Trigonal W2Nb2Se3Te5 from first principles

W2Nb2Se3Te5 was derived from W2Mo2Se3Te5 (P3m1; itself made from MoTe2 by substitution) by replacing Mo by Nb.

How was it computed?
Structure relaxed by rev-vdW-DF2 in the program VASP.

Computing times, on virtual CPUs of a shared server
Method | k-points | One run
rev-vdW-DF2 (VASP) | 10×10×1 | 3.9 min on 16 CPUs
One run is the wall time to compute the 12-atom cell from scratch, at fixed geometry with those k-points, plus any analysis of its bands, orbitals and charges, which differs between methods.

The density of states is a broadened average over interpolated bands, and can be 20% or more from the value at the Fermi level itself. The orbitals' densities at the program's own Fermi level add up to more than the rev-vdW-DF2 density of states. Two such values in three are over 10% too low, and some by half.

Where are the atoms?
The crystal is trigonal (P3m1). Its primitive cell in extended XYZ format, in Å:
12
Lattice="3.0463 0 -1.7588 -3.0463 0 -1.7588 0 27.1535 0" pbc="T T T"
Se -1.015 8.312 -1.759
Se 1.015 1.703 -1.759
Se -1.015 22.082 -1.759
Nb 1.015 9.932 -1.759
Nb 1.015 23.701 -1.759
Te 1.015 5.139 -1.759
Te -1.015 11.86 -1.759
Te 1.015 15.257 -1.759
Te 1.015 18.92 -1.759
Te -1.015 25.632 -1.759
W -1.015 3.291 -1.759
W -1.015 17.092 -1.759

What does the calculation predict?
Property | rev-vdW-DF2
Formation energy (eV/atom) | −0.399
Volume per atom (Å³) | 24.25
Density of states within 0.4 eV of E_F (states/eV per atom) | 0.47

It has no band gap in rev-vdW-DF2, and the states at the Fermi level are mainly Nb d.